Relaxed structures: Mg2PCl

In Mg2PCl, every Mg atom was replaced by Cr or Co. Each began in the structure of Mg2PCl, and the atoms and the lattice relaxed within its symmetry.

Mg2PCl (R3m), unstable to distortion according to a learned potential, relaxed in rev-vdW-DF2 (VASP):
{"group": "R3m", "cell": {"a": 4.222, "c": 20.363}, "sites": [["Cl", "3a", 0, 0, 0.2641], ["Mg", "3a", 0, 0, 0.0911], ["Mg", "3a", 0, 0, 0.8813], ["P", "3a", 0, 0, 0.7634]]}

Co2PCl (R3m), spin-polarized, unstable to distortion according to a learned potential, relaxed in rev-vdW-DF2 (VASP):
{"group": "R3m", "cell": {"a": 3.422, "c": 19.581}, "sites": [["Cl", "3a", 0, 0, 0.7362], ["Co", "3a", 0, 0, 0.1336], ["Co", "3a", 0, 0, 0.8804], ["P", "3a", 0, 0, 0.2498]]}

Cr2PCl (R3m), held on the lattice of Mg2PCl, spin-polarized, relaxed in rev-vdW-DF2 (VASP):
{"group": "R3m", "cell": {"a": 4.222, "c": 20.362}, "sites": [["Cl", "3a", 0, 0, 0.2522], ["Cr", "3a", 0, 0, 0.1084], ["Cr", "3a", 0, 0, 0.8771], ["P", "3a", 0, 0, 0.7623]]}
